Monoclinic In3Ga2AsSb4 from first principles

This crystal was built from In3Al2AsSb4 (Cm; itself made from InSb by substitution) by replacing Al by Ga.

VASP relaxed the cell in PBE, with PBE PAW potentials (Ga_d, As, In_d, Sb), a 450 eV cutoff, Gaussian smearing of 0.02 eV. A copy was also relaxed with the machine-learned potential PET-MAD-S 1.6.

Computing times, on virtual CPUs of a shared server
Method | k-points | One run
PBE (VASP) | 5×5×5 | 4.2 min on 2 CPUs
PET-MAD-S 1.6 | n/a | under 1 s on 1 CPU
One run is the wall time to compute the 10-atom cell from scratch, at fixed geometry with those k-points, plus any analysis of its bands, orbitals and charges, which differs between methods.

Method | Formation energy (eV/atom) | Volume per atom (Å³) | Bulk modulus (GPa)
PBE | −0.138 | 32.40 | n/a
PET-MAD-S 1.6 | −0.240 | 31.07 | 46

It has no band gap in PBE.

At 0 K, PET-MAD-S 1.6 finds no imaginary vibration in a supercell of 80 atoms.

The crystal is monoclinic (Cm). Its primitive cell in POSCAR format:
In3Ga2AsSb4
1.0
0 -4.5195 0
-7.4876 2.2598 0.0213
-2.0147 2.2598 -9.5694
Ga As In Sb
2 1 3 4
Direct
0.0044 0.9986 0.0102
0.605 0.8042 0.4057
0.188 0.846 0.5301
0.1972 0.6148 0.7796
0.3884 0.1731 0.6038
0.8028 0.4073 0.1984
0.4107 0.4608 0.3606
0.5977 0.0399 0.1556
0.8059 0.6694 0.9423
0.9998 0.2359 0.7637